Relaxed structures: Au2AgSn

Films of Au2AgSn were cut with (001), (010) or (110) faces. Each has the bulk's composition, and bare surfaces. Indices refer to the conventional cell of the ordered crystal (Cmcm). The in-plane lattice was held at the bulk's, and all atoms relaxed.

The (001) surface of Au2AgSn (Cmcm), 12.3 Å film, relaxed in PBEsol (GPAW):
20
Lattice="5.9114 -0.0005 0 -2.9391 5.1103 0 0 0 22.8559" pbc="T T F"
Au 0.225 1.824 6.543
Sn 3.165 1.82 6.526
Au -1.249 4.387 6.543
Ag 1.708 4.383 6.524
Ag 1.438 0.827 9.005
Au 4.435 0.858 8.985
Sn 0.052 3.43 8.978
Au 2.971 3.402 8.985
Au 0.168 1.8 11.428
Sn 3.084 1.774 11.428
Au -1.299 4.35 11.428
Ag 1.717 4.388 11.428
Ag 1.438 0.827 13.851
Au 4.435 0.858 13.871
Sn 0.052 3.43 13.878
Au 2.971 3.402 13.871
Au 0.225 1.824 16.313
Sn 3.165 1.82 16.33
Au -1.249 4.387 16.313
Ag 1.708 4.383 16.332

The (010) surface of Au2AgSn (Cmcm), 10.2 Å film, relaxed in PBEsol (GPAW):
16
Lattice="4.9276 0 0 0 5.8952 0 0 0 21.3701" pbc="T T F"
Ag 1.232 0 6.728
Sn 1.232 2.948 6.65
Au 3.696 1.476 7.016
Au 3.696 4.419 7.016
Au 1.232 1.511 9.202
Au 1.232 4.385 9.202
Sn 3.696 0 9.497
Ag 3.696 2.948 9.654
Ag 1.232 2.948 11.716
Sn 1.232 0 11.873
Au 3.696 1.511 12.168
Au 3.696 4.385 12.168
Au 1.232 1.476 14.354
Au 1.232 4.419 14.354
Ag 3.696 0 14.643
Sn 3.696 2.948 14.72

The (110) surface of Au2AgSn (Cmcm), 10.2 Å film, relaxed in PBEsol (GPAW):
16
Lattice="4.9276 0 0 0 5.9114 0 0 0 22.2116" pbc="T T F"
Sn 1.232 5.253 6.512
Au 1.232 2.356 6.679
Au 3.696 5.133 7.986
Ag 3.696 2.252 8.068
Au 1.232 0.773 9.007
Ag 1.232 3.768 9.093
Sn 3.696 0.611 10.532
Au 3.696 3.621 10.629
Au 1.232 5.298 11.583
Sn 1.232 2.396 11.68
Ag 3.696 5.15 13.119
Au 3.696 2.234 13.204
Ag 1.232 0.754 14.144
Au 1.232 3.786 14.225
Au 3.696 0.651 15.533
Sn 3.696 3.665 15.7
